Relaxed structures: Mg3ZnSi2O8

A uniaxial stress strained Mg3ZnSi2O8 along [001]. Positive strain is tensile. Indices refer to the conventional cell of the ordered crystal (Cm). The atoms and the rest of the lattice relaxed, so that the only stress is the imposed one.

Mg3ZnSi2O8 (Cm), +1% uniaxial strain along [001], relaxed in HSE06:
{"group": "Cm", "cell": {"a": 9.373, "b": 2.755, "c": 9.509, "beta": 90.02}, "sites": [["Mg", "2a", 0.1393, 0.5, 0.6686], ["Mg", "2a", 0.3613, 0, 0.1687], ["Mg", "2a", 0.3915, 0.5, 0.5013], ["O", "2a", 0.0049, 0, 0.2564], ["O", "2a", 0.0454, 0.5, 0.4779], ["O", "2a", 0.2053, 0.5, 0.1444], ["O", "2a", 0.246, 0, 0.3597], ["O", "2a", 0.2564, 0.5, 0.8565], ["O", "2a", 0.2949, 0, 0.6403], ["O", "2a", 0.4539, 0, 0.9759], ["O", "2a", 0.4937, 0.5, 0.7506], ["Si", "2a", 0.1258, 0.5, 0.3163], ["Si", "2a", 0.3736, 0, 0.811], ["Zn", "2a", 0.1081, 0, 0.0032]]}

Mg3ZnSi2O8 (Cm), +1% uniaxial strain along [001], relaxed in PBEsol:
{"group": "Cm", "cell": {"a": 9.394, "b": 2.766, "c": 9.528, "beta": 90.05}, "sites": [["Mg", "2a", 0.1391, 0.5, 0.6689], ["Mg", "2a", 0.3615, 0, 0.1678], ["Mg", "2a", 0.3909, 0.5, 0.5003], ["O", "2a", 0.004, 0, 0.257], ["O", "2a", 0.0456, 0.5, 0.4786], ["O", "2a", 0.2049, 0.5, 0.1436], ["O", "2a", 0.2471, 0, 0.3597], ["O", "2a", 0.2558, 0.5, 0.8573], ["O", "2a", 0.2947, 0, 0.6399], ["O", "2a", 0.4548, 0, 0.9763], ["O", "2a", 0.494, 0.5, 0.7506], ["Si", "2a", 0.1256, 0.5, 0.3165], ["Si", "2a", 0.3736, 0, 0.8111], ["Zn", "2a", 0.1084, 0, 0.003]]}

Mg3ZnSi2O8 (Cm), +1% uniaxial strain along [001], relaxed in r2SCAN:
{"group": "Cm", "cell": {"a": 9.37, "b": 2.759, "c": 9.516, "beta": 90.04}, "sites": [["Mg", "2a", 0.1389, 0.5, 0.6688], ["Mg", "2a", 0.3616, 0, 0.1683], ["Mg", "2a", 0.3907, 0.5, 0.5006], ["O", "2a", 0.0046, 0, 0.2565], ["O", "2a", 0.0455, 0.5, 0.4781], ["O", "2a", 0.2055, 0.5, 0.1441], ["O", "2a", 0.2468, 0, 0.3598], ["O", "2a", 0.2558, 0.5, 0.8569], ["O", "2a", 0.2945, 0, 0.6402], ["O", "2a", 0.4542, 0, 0.9761], ["O", "2a", 0.4939, 0.5, 0.7507], ["Si", "2a", 0.1259, 0.5, 0.3165], ["Si", "2a", 0.3734, 0, 0.8112], ["Zn", "2a", 0.1086, 0, 0.003]]}

Mg3ZnSi2O8 (Cm), +2% uniaxial strain along [001], relaxed in HSE06:
{"group": "Cm", "cell": {"a": 9.342, "b": 2.751, "c": 9.603, "beta": 90.04}, "sites": [["Mg", "2a", 0.1391, 0.5, 0.6682], ["Mg", "2a", 0.3614, 0, 0.1684], ["Mg", "2a", 0.3907, 0.5, 0.5009], ["O", "2a", 0.0047, 0, 0.2572], ["O", "2a", 0.0456, 0.5, 0.4775], ["O", "2a", 0.2051, 0.5, 0.1449], ["O", "2a", 0.2462, 0, 0.3593], ["O", "2a", 0.2562, 0.5, 0.8558], ["O", "2a", 0.2953, 0, 0.6406], ["O", "2a", 0.4537, 0, 0.9756], ["O", "2a", 0.4941, 0.5, 0.7515], ["Si", "2a", 0.1256, 0.5, 0.3165], ["Si", "2a", 0.3738, 0, 0.811], ["Zn", "2a", 0.1085, 0, 0.0032]]}

Mg3ZnSi2O8 (Cm), +2% uniaxial strain along [001], relaxed in PBEsol:
{"group": "Cm", "cell": {"a": 9.362, "b": 2.762, "c": 9.622, "beta": 90.06}, "sites": [["Mg", "2a", 0.1389, 0.5, 0.6685], ["Mg", "2a", 0.3617, 0, 0.1675], ["Mg", "2a", 0.3903, 0.5, 0.4999], ["O", "2a", 0.0038, 0, 0.2579], ["O", "2a", 0.0458, 0.5, 0.4782], ["O", "2a", 0.2046, 0.5, 0.1441], ["O", "2a", 0.2473, 0, 0.3593], ["O", "2a", 0.2555, 0.5, 0.8565], ["O", "2a", 0.2951, 0, 0.6402], ["O", "2a", 0.4545, 0, 0.976], ["O", "2a", 0.4945, 0.5, 0.7515], ["Si", "2a", 0.1254, 0.5, 0.3167], ["Si", "2a", 0.3738, 0, 0.8111], ["Zn", "2a", 0.1088, 0, 0.003]]}

Mg3ZnSi2O8 (Cm), +2% uniaxial strain along [001], relaxed in r2SCAN:
{"group": "Cm", "cell": {"a": 9.339, "b": 2.755, "c": 9.611, "beta": 90.06}, "sites": [["Mg", "2a", 0.1387, 0.5, 0.6684], ["Mg", "2a", 0.3618, 0, 0.168], ["Mg", "2a", 0.39, 0.5, 0.5002], ["O", "2a", 0.0044, 0, 0.2573], ["O", "2a", 0.0457, 0.5, 0.4777], ["O", "2a", 0.2053, 0.5, 0.1446], ["O", "2a", 0.247, 0, 0.3594], ["O", "2a", 0.2557, 0.5, 0.8562], ["O", "2a", 0.2949, 0, 0.6405], ["O", "2a", 0.454, 0, 0.9758], ["O", "2a", 0.4943, 0.5, 0.7516], ["Si", "2a", 0.1256, 0.5, 0.3167], ["Si", "2a", 0.3736, 0, 0.8112], ["Zn", "2a", 0.109, 0, 0.0029]]}

Mg3ZnSi2O8 (Cm), +3% uniaxial strain along [001], relaxed in HSE06:
{"group": "Cm", "cell": {"a": 9.311, "b": 2.748, "c": 9.697, "beta": 90.06}, "sites": [["Mg", "2a", 0.139, 0.5, 0.6679], ["Mg", "2a", 0.3616, 0, 0.1682], ["Mg", "2a", 0.39, 0.5, 0.5005], ["O", "2a", 0.0044, 0, 0.258], ["O", "2a", 0.0457, 0.5, 0.4771], ["O", "2a", 0.2048, 0.5, 0.1454], ["O", "2a", 0.2464, 0, 0.3589], ["O", "2a", 0.2561, 0.5, 0.8551], ["O", "2a", 0.2956, 0, 0.6409], ["O", "2a", 0.4536, 0, 0.9753], ["O", "2a", 0.4946, 0.5, 0.7524], ["Si", "2a", 0.1253, 0.5, 0.3167], ["Si", "2a", 0.3741, 0, 0.811], ["Zn", "2a", 0.1088, 0, 0.0032]]}

Mg3ZnSi2O8 (Cm), +3% uniaxial strain along [001], relaxed in PBEsol:
{"group": "Cm", "cell": {"a": 9.33, "b": 2.758, "c": 9.717, "beta": 90.07}, "sites": [["Mg", "2a", 0.1387, 0.5, 0.6681], ["Mg", "2a", 0.3619, 0, 0.1672], ["Mg", "2a", 0.3896, 0.5, 0.4995], ["O", "2a", 0.0035, 0, 0.2587], ["O", "2a", 0.046, 0.5, 0.4779], ["O", "2a", 0.2043, 0.5, 0.1446], ["O", "2a", 0.2475, 0, 0.3588], ["O", "2a", 0.2554, 0.5, 0.8558], ["O", "2a", 0.2955, 0, 0.6405], ["O", "2a", 0.4543, 0, 0.9758], ["O", "2a", 0.495, 0.5, 0.7525], ["Si", "2a", 0.1251, 0.5, 0.317], ["Si", "2a", 0.374, 0, 0.8111], ["Zn", "2a", 0.1091, 0, 0.0031]]}

Mg3ZnSi2O8 (Cm), +3% uniaxial strain along [001], relaxed in r2SCAN:
{"group": "Cm", "cell": {"a": 9.309, "b": 2.751, "c": 9.705, "beta": 90.07}, "sites": [["Mg", "2a", 0.1385, 0.5, 0.6681], ["Mg", "2a", 0.362, 0, 0.1677], ["Mg", "2a", 0.3893, 0.5, 0.4998], ["O", "2a", 0.0041, 0, 0.2581], ["O", "2a", 0.0458, 0.5, 0.4774], ["O", "2a", 0.2051, 0.5, 0.1451], ["O", "2a", 0.2472, 0, 0.359], ["O", "2a", 0.2556, 0.5, 0.8555], ["O", "2a", 0.2952, 0, 0.6408], ["O", "2a", 0.4538, 0, 0.9756], ["O", "2a", 0.4948, 0.5, 0.7525], ["Si", "2a", 0.1253, 0.5, 0.3169], ["Si", "2a", 0.3739, 0, 0.8113], ["Zn", "2a", 0.1094, 0, 0.003]]}

Mg3ZnSi2O8 (Cm), +3% uniaxial strain along [001], other dimensions held, relaxed in HSE06:
{"group": "Cm", "cell": {"a": 9.405, "b": 2.76, "c": 9.697, "beta": 90.01}, "sites": [["Mg", "2a", 0.14, 0.5, 0.6683], ["Mg", "2a", 0.3606, 0, 0.1686], ["Mg", "2a", 0.3919, 0.5, 0.503], ["O", "2a", 0.0045, 0, 0.2568], ["O", "2a", 0.0453, 0.5, 0.4768], ["O", "2a", 0.2046, 0.5, 0.145], ["O", "2a", 0.2444, 0, 0.3583], ["O", "2a", 0.2582, 0.5, 0.8546], ["O", "2a", 0.2957, 0, 0.6406], ["O", "2a", 0.4542, 0, 0.9749], ["O", "2a", 0.4944, 0.5, 0.7509], ["Si", "2a", 0.125, 0.5, 0.3165], ["Si", "2a", 0.3744, 0, 0.8108], ["Zn", "2a", 0.1069, 0, 0.0055]]}

Mg3ZnSi2O8 (Cm), +3% uniaxial strain along [001], other dimensions held, relaxed in PBEsol:
{"group": "Cm", "cell": {"a": 9.427, "b": 2.77, "c": 9.717, "beta": 90.04}, "sites": [["Mg", "2a", 0.1396, 0.5, 0.6686], ["Mg", "2a", 0.3609, 0, 0.1675], ["Mg", "2a", 0.3912, 0.5, 0.5016], ["O", "2a", 0.0037, 0, 0.2576], ["O", "2a", 0.0456, 0.5, 0.4776], ["O", "2a", 0.2041, 0.5, 0.1443], ["O", "2a", 0.2457, 0, 0.3583], ["O", "2a", 0.2574, 0.5, 0.8554], ["O", "2a", 0.2956, 0, 0.6403], ["O", "2a", 0.4549, 0, 0.9754], ["O", "2a", 0.4947, 0.5, 0.7511], ["Si", "2a", 0.1248, 0.5, 0.3168], ["Si", "2a", 0.3743, 0, 0.8109], ["Zn", "2a", 0.1073, 0, 0.0052]]}

Mg3ZnSi2O8 (Cm), +3% uniaxial strain along [001], other dimensions held, relaxed in r2SCAN:
{"group": "Cm", "cell": {"a": 9.402, "b": 2.764, "c": 9.705, "beta": 90.03}, "sites": [["Mg", "2a", 0.1394, 0.5, 0.6685], ["Mg", "2a", 0.3611, 0, 0.1681], ["Mg", "2a", 0.391, 0.5, 0.502], ["O", "2a", 0.0043, 0, 0.2569], ["O", "2a", 0.0454, 0.5, 0.477], ["O", "2a", 0.2049, 0.5, 0.1447], ["O", "2a", 0.2453, 0, 0.3585], ["O", "2a", 0.2575, 0.5, 0.8551], ["O", "2a", 0.2953, 0, 0.6406], ["O", "2a", 0.4545, 0, 0.9752], ["O", "2a", 0.4945, 0.5, 0.7511], ["Si", "2a", 0.1251, 0.5, 0.3167], ["Si", "2a", 0.3741, 0, 0.811], ["Zn", "2a", 0.1077, 0, 0.005]]}
